Hexagonal Dy2Sm3Mn3C from first principles

The starting structure is that of Sm5Si3C (P63/mcm), with the Sm on one of its sites replaced by Dy, and Si replaced by Mn.

VASP relaxed the atoms and the lattice in PBE, with PBE PAW potentials (C, Mn_pv, Sm_3, Dy_3), a 520 eV cutoff, Gaussian smearing of 0.1 eV and 4×4×4 k-points along the computed cell's own vectors. The spins are collinear and spin–orbit coupling is left out, so no moment has an orbital part. An atom's moment is the part within a sphere round it, so the atoms' moments needn't add up to the cell's. In a test, such moments on V to Ni lay typically 0.2 to 0.4 μB from measured ordered moments. In a test, a search of spin orders like the one below ended with antiparallel spins for three in four known antiferromagnets, and with parallel ones for seven in eight ferromagnets.

Computing times, on virtual CPUs of a shared server
Method | k-points | Work | Runs | Total CPU time
PBE (VASP) | 4×4×4 | 1 cell of 18 atoms, relaxed | 4 | 3.7 h
A total includes any relaxation, mostly from another method's geometry, and further runs for band edges, spin states, other properties or references, whose cells and meshes can differ.

A machine-learned potential finds that the relaxed structure, once disturbed, distorts and gains about 20 meV per atom or more. The 4f electrons of Sm are frozen in the core, as in Sm³⁺, so no computed moment includes theirs. By Hund's rules the free ion has 0.71 μB, from spin and orbit together, and a crystal's field can lower that. The 4f electrons of Dy are frozen in the core, as in Dy³⁺, so no computed moment includes theirs. By Hund's rules the free ion has 10 μB, from spin and orbit together, and a crystal's field can lower that. The PBE formation energy is against the pure elements, each relaxed by the same method, and has no fitted corrections. In a test on known compounds, such values lay typically 0.05 eV per atom from measured enthalpies, and over 0.18 in one case of ten.

Property | Method and value
Net spin moment of the 18-atom cell, without the 4f electrons of Sm and Dy | PBE gives 18.96 μB
Formation energy | PBE gives 0.202 eV/atom
Volume | PBE gives 23.65 Å³ per atom

In PBE the state given has parallel spins, and no gap or one of under 0.1 eV. Its spins started with sizes of 4 μB on Mn. The crystal was first relaxed from a start with parallel spins, and two other patterns of signs were then tried at that geometry. The first state is the one given. The nearest other had antiparallel spins that don't cancel, with a net moment of 6.72 μB for this cell, and lay 73 meV per atom of Mn above it. An order that wasn't tried may lie lower. The relaxation kept the symmetry of the atoms and their starting spins. Any distortions of under 0.02 Å were then averaged out.

As the formation energy is positive, the crystal is unstable against its elements in this method.

The crystal is hexagonal, P63/mcm (No. 193), with a = 8.741 Å, c = 6.435 Å. These and the sites are of the conventional cell, and the computed one has 18 atoms.

Element | Site | Position | Spin moment in PBE, without the 4f electrons of Sm and Dy (μB)
C | 2b | 0, 0, 0 | 0.06
Mn | 6g | 0, 0.4262, 1/4 | 3.54
Sm | 6g | 0, 0.2239, 3/4 | −0.17
Dy | 4d | 1/3, 2/3, 0 | −0.31